Relaxed structures: GaAl2P3

Films of GaAl2P3 with (11-20) faces were cut to different thicknesses. Each has the bulk's composition, and bare surfaces. Indices refer to the conventional cell of the ordered crystal (P3m1). On the cubic axes of the simpler crystal in which Al and Ga aren't told apart, (11-20) is of the type {110}. The in-plane lattice was held at the bulk's, and all atoms relaxed.

The (11-20) surface of GaAl2P3 (P3m1), 9.7 Å film, relaxed in PBEsol:
30
Lattice="9.4556 0 0 0 6.6889 0 0 0 20.7237" pbc="T T F"
P 5.559 1.155 6.315
P 2.392 3.381 6.308
P 8.686 5.613 6.307
Al 3.331 1.359 6.948
Ga 6.471 5.811 6.945
Al 0.172 3.59 6.954
Ga 6.227 2.131 8.373
P 8.591 2.126 8.436
Al 3.077 4.348 8.352
P 5.445 4.36 8.441
P 2.291 6.584 8.43
Al 9.374 6.58 8.354
Al 3.085 1.027 10.362
P 5.465 1.051 10.362
P 2.325 3.284 10.362
Al 9.395 3.258 10.362
Ga 6.252 5.498 10.362
P 8.627 5.513 10.362
P 8.591 2.126 12.288
P 5.445 4.36 12.283
P 2.291 6.584 12.294
Ga 6.227 2.131 12.35
Al 3.077 4.348 12.372
Al 9.374 6.58 12.37
Al 3.331 1.359 13.776
Al 0.172 3.59 13.77
Ga 6.471 5.811 13.779
P 5.559 1.155 14.409
P 2.392 3.381 14.415
P 8.686 5.613 14.416
